Relaxed structures: InGaAl2As3Sb

Hydrostatic pressure was applied to InGaAl2As3Sb. The atoms and the lattice relaxed at each pressure.

InGaAl2As3Sb (P21), relaxed in PBEsol (Quantum ESPRESSO):
{"group": "P2_1", "cell": {"a": 5.89, "b": 5.88, "c": 11.764, "beta": 90.23}, "sites": [["Al", "2a", 0.0138, 0.1139, 0.6159], ["Al", "2a", 0.4887, 0.1123, 0.8761], ["As", "2a", 0.2486, 0.3764, 0.5], ["As", "2a", 0.2606, 0.8878, 0.7409], ["As", "2a", 0.2715, 0.3723, 0], ["Ga", "2a", 0.4905, 0.6376, 0.6176], ["In", "2a", 0.0126, 0.6368, 0.8746], ["Sb", "2a", 0.2582, 0.8629, 0.2586]]}

InGaAl2As3Sb (P21), at 1.5 GPa, relaxed in PBEsol (Quantum ESPRESSO):
{"group": "P2_1", "cell": {"a": 5.847, "b": 5.837, "c": 11.68, "beta": 90.23}, "sites": [["Al", "2a", 0.0139, 0.1139, 0.6156], ["Al", "2a", 0.4887, 0.1121, 0.8761], ["As", "2a", 0.249, 0.3763, 0.5], ["As", "2a", 0.2607, 0.8881, 0.7407], ["As", "2a", 0.2718, 0.3721, 0.9999], ["Ga", "2a", 0.4902, 0.6377, 0.6176], ["In", "2a", 0.013, 0.637, 0.8747], ["Sb", "2a", 0.2581, 0.8628, 0.2587]]}

InGaAl2As3Sb (P21), at 3 GPa, relaxed in PBEsol (Quantum ESPRESSO):
{"group": "P2_1", "cell": {"a": 5.806, "b": 5.796, "c": 11.6, "beta": 90.24}, "sites": [["Al", "2a", 0.0139, 0.1138, 0.6154], ["Al", "2a", 0.4887, 0.1119, 0.876], ["As", "2a", 0.2492, 0.3763, 0.5], ["As", "2a", 0.2611, 0.8882, 0.7404], ["As", "2a", 0.272, 0.3719, 0.9999], ["Ga", "2a", 0.4904, 0.6376, 0.6174], ["In", "2a", 0.0135, 0.6374, 0.8748], ["Sb", "2a", 0.258, 0.8628, 0.2587]]}

InGaAl2As3Sb (P21), at 4.5 GPa, relaxed in PBEsol (Quantum ESPRESSO):
{"group": "P2_1", "cell": {"a": 5.769, "b": 5.758, "c": 11.527, "beta": 90.24}, "sites": [["Al", "2a", 0.0138, 0.1139, 0.6153], ["Al", "2a", 0.4887, 0.1116, 0.8761], ["As", "2a", 0.2493, 0.3763, 0.5], ["As", "2a", 0.2615, 0.8885, 0.7401], ["As", "2a", 0.2721, 0.3715, 0.9999], ["Ga", "2a", 0.4905, 0.6374, 0.6173], ["In", "2a", 0.0142, 0.6379, 0.8747], ["Sb", "2a", 0.2579, 0.8628, 0.2586]]}

InGaAl2As3Sb (P21), at 6 GPa, relaxed in PBEsol (Quantum ESPRESSO):
{"group": "P2_1", "cell": {"a": 5.735, "b": 5.724, "c": 11.462, "beta": 90.25}, "sites": [["Al", "2a", 0.0137, 0.1138, 0.615], ["Al", "2a", 0.4889, 0.1115, 0.8759], ["As", "2a", 0.2496, 0.3761, 0.5], ["As", "2a", 0.2617, 0.8888, 0.7399], ["As", "2a", 0.2725, 0.3712, 0.9999], ["Ga", "2a", 0.4905, 0.6372, 0.6173], ["In", "2a", 0.0149, 0.6384, 0.8749], ["Sb", "2a", 0.2574, 0.8629, 0.2585]]}
